Monoclinic Mg3NiCr8O16 from first principles

The starting structure is that of Mg3FeCr8O16 (R3m), with Fe replaced by Ni.

VASP relaxed the atoms and the lattice in PBE+U, with PBE PAW potentials (O, Mg, Cr_pv, Ni_pv), a 520 eV cutoff, Gaussian smearing of 0.05 eV, U = 3.7 eV on Cr d, U = 6.2 eV on Ni d and 5×5×5 k-points along the computed cell's own vectors. r2SCAN was run once at that geometry, with no U, from the same starting spins. Its potential for Cr has the 3p shell in the core. The spins are collinear and spin–orbit coupling is left out, so no moment has an orbital part. An atom's moment is the part within a sphere round it, so the atoms' moments needn't add up to the cell's. In a test, such moments on V to Ni lay typically 0.2 to 0.4 μB from measured ordered moments. In a test, a search of spin orders like the one below ended with antiparallel spins for three in four known antiferromagnets, and with parallel ones for seven in eight ferromagnets.

Computing times, on virtual CPUs of a shared Intel Xeon server
Method | k-points | Work | Runs | Total CPU time
PBE+U (VASP) | 5×5×5 | 1 cell of 28 atoms, relaxed | 7 | 7.9 h
r2SCAN (VASP) | 5×5×5 | 1 cell of 28 atoms, fixed geometry | 1 | 2.6 h
A total includes any relaxation, mostly from another method's geometry, and further runs for band edges, spin states, other properties or references, whose cells and meshes can differ.

The PBE+U formation energy is against the pure elements, each relaxed by the same method but with no U on Cr or Ni. It includes the fitted corrections of Wang et al. (2021) that the Materials Project uses: −0.687 eV for each O, −1.999 eV for each Cr and −2.541 eV for each Ni. In a test on known compounds, such values lay typically 0.05 eV per atom from measured enthalpies, and over 0.18 in one case of ten. It doesn't show whether the crystal is stable against other compounds.

The crystal is monoclinic (Cm). Its 28-atom cell in extended XYZ format, in Å:
28
Lattice="-3.0159 5.1567 0.0278 3.0159 5.1567 0.0278 -3.0159 -1.7712 -9.7696" pbc="T T T"
O -3.016 5.16 -3.475
O -3.016 1.691 -8.385
O 0 1.583 -1.277
O -3.016 3.261 -6.155
O -1.676 4.348 -1.233
O -1.649 0.883 -6.139
O 1.676 4.348 -1.233
O -1.367 6.039 -6.111
O 0 6.842 -1.341
O 0 3.38 -6.236
O 0 5.272 -3.554
O -3.016 6.972 -8.428
O -1.368 7.652 -3.578
O -1.372 4.193 -8.47
O -1.648 2.495 -3.606
O -4.66 4.193 -8.47
Mg -3.016 5.128 -5.466
Mg 0 3.408 -4.248
Mg -3.016 5.113 -9.125
Cr 0 3.392 -9.729
Cr 0 6.844 -4.846
Cr 0 8.576 -2.397
Cr 0 5.114 -7.294
Cr -1.508 0.85 -2.432
Cr -4.524 2.537 -7.311
Cr -1.508 6.007 -2.404
Cr -1.508 2.537 -7.311
Ni 0 3.465 -0.61

Spin moments in μB, in the same order of atoms:
PBE+U: 0.01 0.04 0.04 0.01 0.01 −0.01 0.01 −0.01 0.01 0.01 0.01 0.01 −0.01 −0.01 −0.01 −0.01 0.00 0.00 0.00 2.93 2.93 2.93 2.93 −2.92 −2.93 −2.92 −2.93 1.81
r2SCAN: 0.00 0.06 0.06 0.00 0.03 0.00 0.03 0.00 0.00 0.00 0.00 0.00 0.00 0.00 0.00 0.00 0.00 0.00 0.00 2.86 2.86 2.86 2.86 −2.84 −2.85 −2.84 −2.85 1.67

Property | Method and value
Net spin moment of the 28-atom cell | PBE+U gives 2.00 μB, r2SCAN gives 2.01 μB
Formation energy | PBE+U gives −2.486 eV/atom
Volume | PBE+U gives 10.84 Å³ per atom

In PBE+U the state given has antiparallel spins that don't cancel, and a gap at the computed k-points. Its spins started with sizes of 4 μB on Cr and 3 μB on Ni. The crystal was first relaxed from a start with parallel spins, and two other patterns of signs were then tried at that geometry. The lower lay 142 meV per atom of Cr or Ni below the first state, so it was relaxed in its turn and is the one given. The first had parallel spins, with a net moment of 26.00 μB for this cell. An order that wasn't tried may lie lower. The relaxation kept the symmetry of the atoms and their starting spins. Any distortions of under 0.02 Å were then averaged out. The crystal started in the space group R3m and ended in Cm. That change may belong to this one state at 0 K, and need not be seen in a sample.